Relaxed structures: VPtTe4

Biaxial strain was applied to VPtTe4 in the (001) plane. Positive strain is tensile. Indices refer to the conventional cell of the ordered crystal (P2/m). On the hexagonal axes of the simpler crystal in which V and Pt aren't told apart, (001) is of the type {10-10}. The atoms and the rest of the lattice relaxed, so that the only stress is the imposed one.

VPtTe4 (P2/m), -1% biaxial strain in the (001) plane, spin-polarized, relaxed in PBE+D3(BJ) (VASP):
{"group": "P2/m", "cell": {"a": 5.59, "b": 3.797, "c": 6.925, "beta": 91.48}, "sites": [["Pt", "1f", 0, 0.5, 0.5], ["Te", "2m", 0.2605, 0, 0.3323], ["Te", "2n", 0.2739, 0.5, 0.8346], ["V", "1a", 0, 0, 0]]}

VPtTe4 (P2/m), -2% biaxial strain in the (001) plane, spin-polarized, relaxed in PBE+D3(BJ) (VASP):
{"group": "P2/m", "cell": {"a": 5.534, "b": 3.758, "c": 7.003, "beta": 92.06}, "sites": [["Pt", "1f", 0, 0.5, 0.5], ["Te", "2m", 0.2618, 0, 0.3317], ["Te", "2n", 0.2746, 0.5, 0.834], ["V", "1a", 0, 0, 0]]}

VPtTe4 (P2/m), -3% biaxial strain in the (001) plane, spin-polarized, relaxed in PBE+D3(BJ) (VASP):
{"group": "P2/m", "cell": {"a": 5.478, "b": 3.72, "c": 7.08, "beta": 92.55}, "sites": [["Pt", "1f", 0, 0.5, 0.5], ["Te", "2m", 0.2632, 0, 0.3308], ["Te", "2n", 0.275, 0.5, 0.8331], ["V", "1a", 0, 0, 0]]}

VPtTe4 (P2/m), -3% biaxial strain in the (001) plane, other dimensions held, spin-polarized, relaxed in PBE+D3(BJ) (VASP):
{"group": "P2/m", "cell": {"a": 5.477, "b": 3.72, "c": 6.848, "beta": 90.85}, "sites": [["Pt", "1f", 0, 0.5, 0.5], ["Te", "2m", 0.2688, 0, 0.3286], ["Te", "2n", 0.279, 0.5, 0.8329], ["V", "1a", 0, 0, 0]]}
